Relaxed structures: CaLaGaSn

In CaLaGaSn, every Ga atom was replaced by Al, Ge or In. Each began in the structure of CaLaGaSn, and the atoms and the lattice relaxed within its symmetry.

CaLaGaSn (Amm2), relaxed in SG4 (VASP):
{"group": "Amm2", "cell": {"a": 4.309, "b": 4.638, "c": 11.38}, "sites": [["Ca", "2a", 0, 0, 0.9979], ["Ga", "2b", 0.5, 0, 0.4415], ["La", "2b", 0.5, 0, 0.7192], ["Sn", "2a", 0, 0, 0.2876]]}

CaLaGaSn (Amm2), relaxed in r2SCAN+SOC (our DFT code):
{"group": "Amm2", "cell": {"a": 4.355, "b": 4.735, "c": 11.412}, "sites": [["Ca", "2a", 0, 0, 0.9958], ["Ga", "2b", 0.5, 0, 0.4417], ["La", "2b", 0.5, 0, 0.721], ["Sn", "2a", 0, 0, 0.2877]]}

CaLaGaSn (Amm2), relaxed in LDA (CP2K):
{"group": "Amm2", "cell": {"a": 4.269, "b": 4.603, "c": 11.259}, "sites": [["Ca", "2a", 0, 0, 0.9977], ["Ga", "2b", 0.5, 0, 0.4418], ["La", "2b", 0.5, 0, 0.7185], ["Sn", "2a", 0, 0, 0.2881]]}

CaLaAlSn (Amm2), relaxed in PBEsol (our DFT code):
{"group": "Amm2", "cell": {"a": 4.338, "b": 4.669, "c": 11.514}, "sites": [["Al", "2b", 0.5, 0, 0.4384], ["Ca", "2a", 0, 0, 0.9995], ["La", "2b", 0.5, 0, 0.7213], ["Sn", "2a", 0, 0, 0.2869]]}

CaLaAlSn (Amm2), relaxed in SG4 (VASP):
{"group": "Amm2", "cell": {"a": 4.338, "b": 4.659, "c": 11.546}, "sites": [["Al", "2b", 0.5, 0, 0.4379], ["Ca", "2a", 0, 0, 0.0003], ["La", "2b", 0.5, 0, 0.7207], ["Sn", "2a", 0, 0, 0.2873]]}

CaLaAlSn (Amm2), relaxed in r2SCAN+SOC (our DFT code):
{"group": "Amm2", "cell": {"a": 4.383, "b": 4.767, "c": 11.594}, "sites": [["Al", "2b", 0.5, 0, 0.4379], ["Ca", "2a", 0, 0, 0.9981], ["La", "2b", 0.5, 0, 0.7226], ["Sn", "2a", 0, 0, 0.2875]]}

CaLaAlSn (Amm2), relaxed in HSE06 (our DFT code):
{"group": "Amm2", "cell": {"a": 4.37, "b": 4.775, "c": 11.582}, "sites": [["Al", "2b", 0.5, 0, 0.4374], ["Ca", "2a", 0, 0, 0.9988], ["La", "2b", 0.5, 0, 0.723], ["Sn", "2a", 0, 0, 0.287]]}

CaLaAlSn (Amm2), relaxed in LDA (CP2K):
{"group": "Amm2", "cell": {"a": 4.297, "b": 4.637, "c": 11.419}, "sites": [["Al", "2b", 0.5, 0, 0.4379], ["Ca", "2a", 0, 0, 0.0001], ["La", "2b", 0.5, 0, 0.7204], ["Sn", "2a", 0, 0, 0.2877]]}

CaLaGeSn (Amm2), relaxed in PBEsol (our DFT code):
{"group": "Amm2", "cell": {"a": 4.207, "b": 4.66, "c": 11.287}, "sites": [["Ca", "2a", 0, 0, 0.9959], ["Ge", "2b", 0.5, 0, 0.4467], ["La", "2b", 0.5, 0, 0.7186], ["Sn", "2a", 0, 0, 0.2849]]}

CaLaGeSn (Amm2), relaxed in SG4 (VASP):
{"group": "Amm2", "cell": {"a": 4.203, "b": 4.659, "c": 11.296}, "sites": [["Ca", "2a", 0, 0, 0.9964], ["Ge", "2b", 0.5, 0, 0.4461], ["La", "2b", 0.5, 0, 0.7184], ["Sn", "2a", 0, 0, 0.2852]]}

CaLaGeSn (Amm2), relaxed in r2SCAN+SOC (our DFT code):
{"group": "Amm2", "cell": {"a": 4.252, "b": 4.719, "c": 11.414}, "sites": [["Ca", "2a", 0, 0, 0.9952], ["Ge", "2b", 0.5, 0, 0.4467], ["La", "2b", 0.5, 0, 0.7186], ["Sn", "2a", 0, 0, 0.2855]]}

CaLaGeSn (Amm2), relaxed in HSE06 (our DFT code):
{"group": "Amm2", "cell": {"a": 4.242, "b": 4.731, "c": 11.394}, "sites": [["Ca", "2a", 0, 0, 0.9958], ["Ge", "2b", 0.5, 0, 0.4457], ["La", "2b", 0.5, 0, 0.7195], ["Sn", "2a", 0, 0, 0.285]]}

CaLaGeSn (Amm2), relaxed in LDA (CP2K):
{"group": "Amm2", "cell": {"a": 4.172, "b": 4.637, "c": 11.219}, "sites": [["Ca", "2a", 0, 0, 0.9964], ["Ge", "2b", 0.5, 0, 0.4463], ["La", "2b", 0.5, 0, 0.7182], ["Sn", "2a", 0, 0, 0.2851]]}

CaLaInSn (Amm2), relaxed in PBEsol (our DFT code):
{"group": "Amm2", "cell": {"a": 4.434, "b": 4.699, "c": 11.726}, "sites": [["Ca", "2a", 0, 0, 0.998], ["In", "2b", 0.5, 0, 0.4444], ["La", "2b", 0.5, 0, 0.7235], ["Sn", "2a", 0, 0, 0.2803]]}

CaLaInSn (Amm2), relaxed in SG4 (VASP):
{"group": "Amm2", "cell": {"a": 4.436, "b": 4.691, "c": 11.763}, "sites": [["Ca", "2a", 0, 0, 0.999], ["In", "2b", 0.5, 0, 0.4438], ["La", "2b", 0.5, 0, 0.7228], ["Sn", "2a", 0, 0, 0.2805]]}

CaLaInSn (Amm2), relaxed in r2SCAN+SOC (our DFT code):
{"group": "Amm2", "cell": {"a": 4.479, "b": 4.797, "c": 11.816}, "sites": [["Ca", "2a", 0, 0, 0.9968], ["In", "2b", 0.5, 0, 0.444], ["La", "2b", 0.5, 0, 0.7247], ["Sn", "2a", 0, 0, 0.2806]]}

CaLaInSn (Amm2), relaxed in HSE06 (our DFT code):
{"group": "Amm2", "cell": {"a": 4.47, "b": 4.813, "c": 11.811}, "sites": [["Ca", "2a", 0, 0, 0.9977], ["In", "2b", 0.5, 0, 0.4431], ["La", "2b", 0.5, 0, 0.725], ["Sn", "2a", 0, 0, 0.2803]]}

CaLaInSn (Amm2), relaxed in LDA (CP2K):
{"group": "Amm2", "cell": {"a": 4.392, "b": 4.651, "c": 11.619}, "sites": [["Ca", "2a", 0, 0, 0.9983], ["In", "2b", 0.5, 0, 0.4444], ["La", "2b", 0.5, 0, 0.7227], ["Sn", "2a", 0, 0, 0.2806]]}

CaLaAlSn (Amm2), held on the lattice of CaLaGaSn, relaxed in r2SCAN (our DFT code):
{"group": "Amm2", "cell": {"a": 4.355, "b": 4.738, "c": 11.412}, "sites": [["Al", "2b", 0.5, 0, 0.4382], ["Ca", "2a", 0, 0, 0.9984], ["La", "2b", 0.5, 0, 0.7223], ["Sn", "2a", 0, 0, 0.2872]]}

CaLaAlSn (Amm2), held on the lattice of CaLaGaSn, relaxed in PBEsol (our DFT code):
{"group": "Amm2", "cell": {"a": 4.308, "b": 4.645, "c": 11.345}, "sites": [["Al", "2b", 0.5, 0, 0.4388], ["Ca", "2a", 0, 0, 0.9997], ["La", "2b", 0.5, 0, 0.7211], ["Sn", "2a", 0, 0, 0.2865]]}

CaLaAlSn (Amm2), held on the lattice of CaLaGaSn, relaxed in SG4 (VASP):
{"group": "Amm2", "cell": {"a": 4.309, "b": 4.638, "c": 11.379}, "sites": [["Al", "2b", 0.5, 0, 0.4383], ["Ca", "2a", 0, 0, 0.0003], ["La", "2b", 0.5, 0, 0.7207], ["Sn", "2a", 0, 0, 0.2868]]}

CaLaAlSn (Amm2), held on the lattice of CaLaGaSn, relaxed in r2SCAN+SOC (our DFT code):
{"group": "Amm2", "cell": {"a": 4.355, "b": 4.735, "c": 11.412}, "sites": [["Al", "2b", 0.5, 0, 0.4382], ["Ca", "2a", 0, 0, 0.9984], ["La", "2b", 0.5, 0, 0.7223], ["Sn", "2a", 0, 0, 0.2872]]}

CaLaAlSn (Amm2), held on the lattice of CaLaGaSn, relaxed in HSE06 (our DFT code):
{"group": "Amm2", "cell": {"a": 4.354, "b": 4.744, "c": 11.432}, "sites": [["Al", "2b", 0.5, 0, 0.4378], ["Ca", "2a", 0, 0, 0.9989], ["La", "2b", 0.5, 0, 0.7227], ["Sn", "2a", 0, 0, 0.2867]]}

CaLaAlSn (Amm2), held on the lattice of CaLaGaSn, relaxed in LDA (CP2K):
{"group": "Amm2", "cell": {"a": 4.269, "b": 4.603, "c": 11.257}, "sites": [["Al", "2b", 0.5, 0, 0.4382], ["Ca", "2a", 0, 0, 0.0004], ["La", "2b", 0.5, 0, 0.7201], ["Sn", "2a", 0, 0, 0.2874]]}
